Relaxed structures: In2AlAs2Sb

The amount of Se in In2AlAs2Sb was varied, by putting it in place of one As atom (site 2 of 4) in cells of 24 and 12 atoms. In each cell the atoms and the lattice relaxed.

In2AlAs2Sb (Cm), relaxed in r2SCAN (VASP):
{"group": "Cm", "cell": {"a": 22.384, "b": 4.335, "c": 7.504, "beta": 109.52}, "sites": [["Al", "2a", 0.1195, 0, 0.135], ["Al", "2a", 0.4561, 0, 0.107], ["As", "2a", 0.0002, 0, 0.022], ["As", "2a", 0.1656, 0, 0.4835], ["As", "2a", 0.3342, 0.5, 0.5041], ["As", "2a", 0.3389, 0, 0.9941], ["In", "2a", 0.1273, 0.5, 0.6154], ["In", "2a", 0.2905, 0, 0.6169], ["In", "2a", 0.2992, 0.5, 0.1311], ["In", "2a", 0.4583, 0.5, 0.6473], ["Sb", "2a", 0.1642, 0.5, 0.012], ["Sb", "2a", 0.4958, 0, 0.4815]]}

In2AlAs2Sb (Cm), relaxed in PBEsol (Quantum ESPRESSO):
{"group": "Cm", "cell": {"a": 22.304, "b": 4.321, "c": 7.475, "beta": 109.48}, "sites": [["Al", "2a", 0.044, 0.5, 0.8935], ["Al", "2a", 0.3802, 0.5, 0.8654], ["As", "2a", 0.1617, 0.5, 0.0068], ["As", "2a", 0.1657, 0, 0.4961], ["As", "2a", 0.3344, 0.5, 0.5156], ["As", "2a", 0.4997, 0.5, 0.9777], ["In", "2a", 0.0416, 0, 0.352], ["In", "2a", 0.2006, 0, 0.869], ["In", "2a", 0.2096, 0.5, 0.3835], ["In", "2a", 0.3727, 0, 0.384], ["Sb", "2a", 0.0042, 0.5, 0.5188], ["Sb", "2a", 0.3355, 0, 0.9875]]}

In2AlAs2Sb (Cm), relaxed in SG4 (VASP):
{"group": "Cm", "cell": {"a": 22.271, "b": 4.318, "c": 7.468, "beta": 109.47}, "sites": [["Al", "2a", 0.0443, 0.5, 0.8943], ["Al", "2a", 0.3803, 0.5, 0.8648], ["As", "2a", 0.1617, 0.5, 0.0082], ["As", "2a", 0.1655, 0, 0.4963], ["As", "2a", 0.3345, 0.5, 0.5158], ["As", "2a", 0.4996, 0.5, 0.976], ["In", "2a", 0.0414, 0, 0.3501], ["In", "2a", 0.2002, 0, 0.8691], ["In", "2a", 0.2097, 0.5, 0.385], ["In", "2a", 0.3728, 0, 0.3842], ["Sb", "2a", 0.0046, 0.5, 0.5191], ["Sb", "2a", 0.3353, 0, 0.9872]]}

Se substituting for As (site 2 of 4) in In2AlAs2Sb (Cm), 12.5% Se, relaxed in r2SCAN (VASP):
24
Lattice="-2.5261 -4.363 7.1183 2.5278 -4.3659 -7.1194 11.239 2.18 -0.0463" pbc="T T T"
In 2.542 -4.356 -4.618
In 9.942 -4.375 -4.409
In 6.248 -2.184 -4.293
As 4.983 -4.388 -3.625
As 8.752 -2.187 -3.487
Sb 1.329 -6.549 -3.426
Sb 1.307 -2.182 -3.421
In 4.886 -4.273 -0.985
Al 8.903 -2.189 -1.008
In 4.898 -0.091 -0.973
Al 1.202 -6.546 -0.779
Al 1.229 -2.181 -0.768
As 0.057 -4.365 -0.157
Sb 7.601 -4.37 -0.117
Sb 7.619 0.001 -0.111
Se 3.578 -6.547 0.018
As 3.58 -2.182 0.034
In 0.022 -4.374 2.501
In 7.403 -4.358 2.702
In 3.764 -2.183 2.709
As 2.461 -4.344 3.503
As 6.223 -2.182 3.645
Al 6.379 -2.178 6.112
As -2.472 -4.361 6.963

Se substituting for As (site 2 of 4) in In2AlAs2Sb (Cm), 12.5% Se, relaxed in PBEsol (Quantum ESPRESSO):
24
Lattice="-2.515 -4.347 7.084 2.517 -4.3502 -7.0853 11.1881 2.1718 -0.0469" pbc="T T T"
In 2.523 -4.339 -4.602
In 9.902 -4.359 -4.387
In 6.217 -2.176 -4.275
As 4.954 -4.374 -3.609
As 8.714 -2.179 -3.479
Sb 1.33 -6.525 -3.408
Sb 1.306 -2.174 -3.403
In 4.861 -4.26 -0.978
Al 8.853 -2.183 -1.003
In 4.878 -0.091 -0.967
Al 1.204 -6.521 -0.772
Al 1.219 -2.172 -0.761
As 11.244 -2.177 -0.209
Sb 7.561 -4.356 -0.116
Sb 7.582 0 -0.109
Se 3.585 -6.527 0.022
As 3.569 -2.174 0.041
In 0.012 -4.358 2.481
In 7.374 -4.344 2.687
In 3.748 -2.175 2.702
As 2.441 -4.326 3.484
As 6.199 -2.175 3.622
Al 6.344 -2.169 6.086
As -2.459 -4.343 6.926

Se substituting for As (site 2 of 4) in In2AlAs2Sb (Cm), 12.5% Se, relaxed in SG4 (VASP):
24
Lattice="-2.5073 -4.3484 7.0706 2.5101 -4.3531 -7.0725 11.1545 2.1718 -0.0469" pbc="T T T"
In 2.509 -4.34 -4.61
In 9.875 -4.363 -4.374
In 6.192 -2.177 -4.251
As 4.932 -4.379 -3.603
As 8.692 -2.181 -3.478
Sb 1.336 -6.527 -3.398
Sb 1.311 -2.175 -3.392
In 4.84 -4.255 -0.977
Al 8.83 -2.187 -1.009
In 4.861 -0.102 -0.963
Al 1.202 -6.524 -0.762
Al 1.206 -2.172 -0.752
As 11.215 -2.18 -0.223
Sb 7.54 -4.36 -0.118
Sb 7.566 -0.001 -0.109
Se 3.582 -6.531 0.028
As 3.55 -2.177 0.051
In 0.005 -4.358 2.461
In 7.354 -4.346 2.684
In 3.734 -2.176 2.708
As 2.427 -4.325 3.478
As 6.185 -2.177 3.613
Al 6.332 -2.17 6.07
As -2.445 -4.343 6.899

Se substituting for As (site 2 of 4) in In2AlAs2Sb (Cm), 25% Se, relaxed in r2SCAN (VASP):
12
Lattice="0 4.3961 0 -2.5389 0 7.1607 11.2669 -2.1981 -0.0559" pbc="T T T"
Se 3.525 2.198 0.044
In 0.01 0 2.507
In 7.434 0 2.702
In 3.755 2.198 2.839
As 2.46 0 3.502
As 6.261 2.198 3.649
Sb -1.201 2.198 3.714
Al 6.403 2.198 6.133
In 2.368 0 6.166
Al -1.362 2.198 6.37
As -2.475 0 7.005
Sb 5.117 0 7.031

Se substituting for As (site 2 of 4) in In2AlAs2Sb (Cm), 25% Se, relaxed in PBEsol (Quantum ESPRESSO):
12
Lattice="0 4.3972 -0.0001 -2.5065 -0.0001 7.1008 11.1873 -2.1986 -0.0327" pbc="T T T"
Se 3.544 2.199 0.05
In -0.007 0 2.478
In 7.373 0 2.712
In 3.728 2.198 2.841
As 2.43 0 3.467
As 6.227 2.199 3.63
Sb -1.186 2.198 3.675
In 2.378 0 6.118
Al 6.358 2.199 6.105
Al -1.329 2.199 6.32
As -2.437 0 6.937
Sb 5.093 0 7.001

Se substituting for As (site 2 of 4) in In2AlAs2Sb (Cm), 25% Se, relaxed in SG4 (VASP):
12
Lattice="0 4.4043 0 -2.4967 0 7.0814 11.1474 -2.2021 -0.0313" pbc="T T T"
Se 3.539 2.202 0.058
In -0.021 0 2.456
In 7.344 0 2.711
In 3.709 2.202 2.85
As 2.412 0 3.454
As 6.207 2.202 3.617
Sb -1.174 2.202 3.671
In 2.367 0 6.101
Al 6.341 2.202 6.083
Al -1.322 2.202 6.316
As -2.421 0 6.902
Sb 5.081 0 6.981
